Relaxed structures: LaYAlGaO6

One point defect at a time was put into LaYAlGaO6: Ga vacancy; Y vacancy; Ga-on-La antisite. The perfect cell has 40 atoms. Its lattice was held, and the atoms relaxed.

A neutral Ga vacancy in LaYAlGaO6 (R3), 40-atom cell, spin-polarized, relaxed in PBE (VASP):
{"group": "R3", "cell": {"a": 10.913, "c": 13.224}, "sites": [["Al", "3a", 0, 0, 0.2461], ["Al", "9b", 0.0026, 0.4993, 0.2479], ["Ga", "9b", 0.1656, 0.8316, 0.0837], ["La", "3a", 0, 0, 0.9732], ["La", "9b", 0.1712, 0.8277, 0.3344], ["O", "9b", 0.0068, 0.7123, 0.5006], ["O", "9b", 0.0422, 0.1658, 0.1709], ["O", "9b", 0.0538, 0.3828, 0.6716], ["O", "9b", 0.0631, 0.8717, 0.6751], ["O", "9b", 0.1185, 0.6708, 0.6659], ["O", "9b", 0.1318, 0.4634, 0.1738], ["O", "9b", 0.1586, 0.1146, 0.3366], ["O", "9b", 0.1822, 0.0388, 0.8402], ["Y", "3a", 0, 0, 0.4776], ["Y", "9b", 0.1667, 0.8311, 0.8174]]}

A neutral Y vacancy in LaYAlGaO6 (R3), 40-atom cell, spin-polarized, relaxed in PBE (VASP):
{"group": "R3", "cell": {"a": 10.913, "c": 13.224}, "sites": [["Al", "3a", 0, 0, 0.2511], ["Al", "9b", 0.0026, 0.5027, 0.2512], ["Ga", "3a", 0, 0, 0.7446], ["Ga", "9b", 0.1676, 0.827, 0.0834], ["La", "3a", 0, 0, 0.997], ["La", "9b", 0.0025, 0.5016, 0.9997], ["O", "9b", 0.0025, 0.2308, 0.5052], ["O", "9b", 0.0065, 0.7134, 0.5017], ["O", "9b", 0.0463, 0.1625, 0.1654], ["O", "9b", 0.0576, 0.8776, 0.6771], ["O", "9b", 0.0578, 0.3829, 0.6728], ["O", "9b", 0.1174, 0.6733, 0.6694], ["O", "9b", 0.1689, 0.041, 0.8395], ["O", "9b", 0.1743, 0.1138, 0.319], ["Y", "9b", 0.1684, 0.339, 0.8236]]}

A neutral Ga-on-La antisite in LaYAlGaO6 (R3), 40-atom cell, relaxed in PBE (VASP):
{"group": "R3", "cell": {"a": 10.913, "c": 13.224}, "sites": [["Al", "3a", 0, 0, 0.2474], ["Al", "9b", 0.1693, 0.341, 0.5821], ["Ga", "3a", 0, 0, 0.7426], ["Ga", "3a", 0, 0, 0.9538], ["Ga", "9b", 0.011, 0.5046, 0.7489], ["La", "9b", 0.0047, 0.5001, 0.9983], ["O", "9b", 0.0065, 0.7025, 0.5019], ["O", "9b", 0.008, 0.2137, 0.5034], ["O", "9b", 0.0452, 0.1706, 0.181], ["O", "9b", 0.053, 0.8722, 0.6702], ["O", "9b", 0.0537, 0.3757, 0.6738], ["O", "9b", 0.1532, 0.6714, 0.6676], ["O", "9b", 0.1601, 0.0322, 0.8395], ["O", "9b", 0.1628, 0.1113, 0.3411], ["Y", "3a", 0, 0, 0.4826], ["Y", "9b", 0.1668, 0.3409, 0.8166]]}
